Computed properties of Nb5W4Ta (P4/mmm)

This crystal was modelled from Nb5W4Mo (P4/mmm) by replacing Mo by Ta.

How was it computed?
Structure relaxed by r2SCAN in our DFT code. Relaxed separately: the hybrid HSE06 (our DFT code) and PBEsol (our DFT code).

Computing times, on virtual CPUs of a shared AMD EPYC server
Method | k-points | One run
r2SCAN (our DFT code) | 9×9×2 | 52 s on 1 CPU
r2SCAN (GPAW) | 9×9×2 | not given
PBEsol (our DFT code) | 9×9×2 | 26 s on 1 CPU
r2SCAN+rVV10 (our DFT code) | 9×9×2 | 35 s on 1 CPU
HSE06 (our DFT code) | 9×9×2 | 54 s on 6 CPUs
One run is the wall time to compute the 10-atom cell from scratch, at fixed geometry with those k-points, plus any analysis of its bands, orbitals and charges, which differs between methods.

HSE06 tends to make a metal's bands too wide and its moments too large, so a GGA is often nearer to measurement. The density of states is a broadened average over interpolated bands, and can be 20% or more from the value at the Fermi level itself.

Where are the atoms?
{"space_group": "P4/mmm (No. 123)", "abc_angstrom": [3.239, 3.239, 16.256], "angles": [90, 90, 90], "sites": [["Nb", "1a", 0, 0, 0], ["Nb", "2g", 0, 0, 0.1978], ["Nb", "2g", 0, 0, 0.3949], ["Ta", "1d", 0.5, 0.5, 0.5], ["W", "2h", 0.5, 0.5, 0.0991], ["W", "2h", 0.5, 0.5, 0.2983]]}

What is known of its stability?
At 0 K, PBEsol finds no imaginary vibration at the zone centre.

What does the calculation predict?
Property | r2SCAN | HSE06 | PBEsol
Formation energy (eV/atom) | −0.027 | −0.028 | −0.037
Volume per atom (Å³) | 17.06 | 16.91 | 16.70
Bulk modulus (GPa) | 227 | 234 | 235
Density of states at E_F (states/eV per atom) | 0.82 | 0.73 | 0.79
Shear modulus (GPa) | 61 | n/a | 71
Debye temperature from elasticity (K) | 277 | n/a | 299

It has no band gap in r2SCAN, and the states at the Fermi level are mainly Nb d and W d. It has none in HSE06 either. With 12×12×3 k-points in place of 9×9×2, r2SCAN gives a shear modulus of 55 GPa and a Debye temperature from elasticity of 264 K. The machine-learned potential SevenNet-l3i5 disagrees on the shear modulus, giving 38 GPa.